Relaxed structures: In2Ga3As4Sb

A uniaxial stress strained In2Ga3As4Sb along [100]. Positive strain is tensile. Indices refer to the conventional cell of the ordered crystal (I-4m2). The atoms and the rest of the lattice relaxed, so that the only stress is the imposed one.

In2Ga3As4Sb (I-4m2), -1% uniaxial strain along [100], relaxed in r2SCAN (VASP):
{"group": "Imm2", "cell": {"a": 4.149, "b": 4.191, "c": 29.923}, "sites": [["As", "2a", 0, 0, 0.1365], ["As", "2a", 0, 0, 0.3632], ["As", "2a", 0, 0, 0.5455], ["As", "2a", 0, 0, 0.9542], ["Ga", "2b", 0, 0.5, 0.0915], ["Ga", "2b", 0, 0.5, 0.5001], ["Ga", "2b", 0, 0.5, 0.9088], ["In", "2b", 0, 0.5, 0.3103], ["In", "2b", 0, 0.5, 0.69], ["Sb", "2a", 0, 0, 0.7498]]}

In2Ga3As4Sb (I-4m2), -1% uniaxial strain along [100], relaxed in PBEsol (VASP):
{"group": "Imm2", "cell": {"a": 4.142, "b": 4.186, "c": 29.817}, "sites": [["As", "2a", 0, 0, 0.1366], ["As", "2a", 0, 0, 0.363], ["As", "2a", 0, 0, 0.5456], ["As", "2a", 0, 0, 0.9542], ["Ga", "2b", 0, 0.5, 0.0916], ["Ga", "2b", 0, 0.5, 0.5001], ["Ga", "2b", 0, 0.5, 0.9087], ["In", "2b", 0, 0.5, 0.3103], ["In", "2b", 0, 0.5, 0.6901], ["Sb", "2a", 0, 0, 0.7498]]}

In2Ga3As4Sb (I-4m2), +1% uniaxial strain along [100], relaxed in r2SCAN (VASP):
{"group": "Imm2", "cell": {"a": 4.19, "b": 4.233, "c": 29.651}, "sites": [["As", "2a", 0, 0, 0.1365], ["As", "2a", 0, 0, 0.3632], ["As", "2a", 0, 0, 0.5455], ["As", "2a", 0, 0, 0.9542], ["Ga", "2b", 0, 0.5, 0.0914], ["Ga", "2b", 0, 0.5, 0.5001], ["Ga", "2b", 0, 0.5, 0.9088], ["In", "2b", 0, 0.5, 0.3104], ["In", "2b", 0, 0.5, 0.69], ["Sb", "2a", 0, 0, 0.7498]]}

In2Ga3As4Sb (I-4m2), +1% uniaxial strain along [100], relaxed in PBEsol (VASP):
{"group": "Imm2", "cell": {"a": 4.182, "b": 4.226, "c": 29.533}, "sites": [["As", "2a", 0, 0, 0.1365], ["As", "2a", 0, 0, 0.3631], ["As", "2a", 0, 0, 0.5455], ["As", "2a", 0, 0, 0.9542], ["Ga", "2b", 0, 0.5, 0.0915], ["Ga", "2b", 0, 0.5, 0.5001], ["Ga", "2b", 0, 0.5, 0.9088], ["In", "2b", 0, 0.5, 0.3103], ["In", "2b", 0, 0.5, 0.69], ["Sb", "2a", 0, 0, 0.7498]]}

In2Ga3As4Sb (I-4m2), +2% uniaxial strain along [100], relaxed in r2SCAN (VASP):
{"group": "Imm2", "cell": {"a": 4.188, "b": 4.275, "c": 29.524}, "sites": [["As", "2b", 0, 0.5, 0.1363], ["As", "2b", 0, 0.5, 0.3631], ["As", "2b", 0, 0.5, 0.5454], ["As", "2b", 0, 0.5, 0.9541], ["Ga", "2a", 0, 0, 0.0915], ["Ga", "2a", 0, 0, 0.5002], ["Ga", "2a", 0, 0, 0.9089], ["In", "2a", 0, 0, 0.3106], ["In", "2a", 0, 0, 0.6901], ["Sb", "2b", 0, 0.5, 0.7497]]}

In2Ga3As4Sb (I-4m2), +2% uniaxial strain along [100], relaxed in PBEsol (VASP):
{"group": "Imm2", "cell": {"a": 4.182, "b": 4.268, "c": 29.381}, "sites": [["As", "2b", 0, 0.5, 0.1363], ["As", "2b", 0, 0.5, 0.363], ["As", "2b", 0, 0.5, 0.5454], ["As", "2b", 0, 0.5, 0.9541], ["Ga", "2a", 0, 0, 0.0916], ["Ga", "2a", 0, 0, 0.5003], ["Ga", "2a", 0, 0, 0.909], ["In", "2a", 0, 0, 0.3106], ["In", "2a", 0, 0, 0.6902], ["Sb", "2b", 0, 0.5, 0.7496]]}

In2Ga3As4Sb (I-4m2), +2% uniaxial strain along [100], other dimensions held, relaxed in r2SCAN (VASP):
{"group": "Imm2", "cell": {"a": 4.191, "b": 4.275, "c": 29.785}, "sites": [["As", "2a", 0, 0, 0.1364], ["As", "2a", 0, 0, 0.363], ["As", "2a", 0, 0, 0.5454], ["As", "2a", 0, 0, 0.9541], ["Ga", "2b", 0, 0.5, 0.0916], ["Ga", "2b", 0, 0.5, 0.5002], ["Ga", "2b", 0, 0.5, 0.9089], ["In", "2b", 0, 0.5, 0.3105], ["In", "2b", 0, 0.5, 0.6902], ["Sb", "2a", 0, 0, 0.7497]]}

In2Ga3As4Sb (I-4m2), +2% uniaxial strain along [100], other dimensions held, relaxed in PBEsol (VASP):
{"group": "Imm2", "cell": {"a": 4.184, "b": 4.268, "c": 29.675}, "sites": [["As", "2a", 0, 0, 0.1365], ["As", "2a", 0, 0, 0.3629], ["As", "2a", 0, 0, 0.5455], ["As", "2a", 0, 0, 0.954], ["Ga", "2b", 0, 0.5, 0.0917], ["Ga", "2b", 0, 0.5, 0.5003], ["Ga", "2b", 0, 0.5, 0.9088], ["In", "2b", 0, 0.5, 0.3104], ["In", "2b", 0, 0.5, 0.6903], ["Sb", "2a", 0, 0, 0.7497]]}
